Relaxed structures: TiCrC2

Biaxial strain was applied to TiCrC2 in the (0001) plane. Positive strain is tensile. Indices refer to the conventional cell of the ordered crystal (R-3m). On the cubic axes of the simpler crystal in which Ti and Cr aren't told apart, (0001) is of the type {111}. The atoms and the rest of the lattice relaxed, so that the only stress is the imposed one.

TiCrC2 (R-3m), +0.5% biaxial strain in the (0001) plane, relaxed in PBEsol (VASP):
{"group": "R-3m", "cell": {"a": 2.945, "c": 14.382}, "sites": [["C", "6c", 0, 0, 0.2545], ["Cr", "3a", 0, 0, 0], ["Ti", "3b", 0, 0, 0.5]]}

TiCrC2 (R-3m), +1% biaxial strain in the (0001) plane, relaxed in PBEsol (VASP):
{"group": "R-3m", "cell": {"a": 2.959, "c": 14.337}, "sites": [["C", "6c", 0, 0, 0.2545], ["Cr", "3a", 0, 0, 0], ["Ti", "3b", 0, 0, 0.5]]}

TiCrC2 (R-3m), +1.5% biaxial strain in the (0001) plane, relaxed in PBEsol (VASP):
{"group": "R-3m", "cell": {"a": 2.974, "c": 14.292}, "sites": [["C", "6c", 0, 0, 0.2545], ["Cr", "3a", 0, 0, 0], ["Ti", "3b", 0, 0, 0.5]]}

TiCrC2 (R-3m), +1.5% biaxial strain in the (0001) plane, other dimensions held, relaxed in PBEsol (VASP):
{"group": "R-3m", "cell": {"a": 2.974, "c": 14.426}, "sites": [["C", "6c", 0, 0, 0.2545], ["Cr", "3a", 0, 0, 0], ["Ti", "3b", 0, 0, 0.5]]}
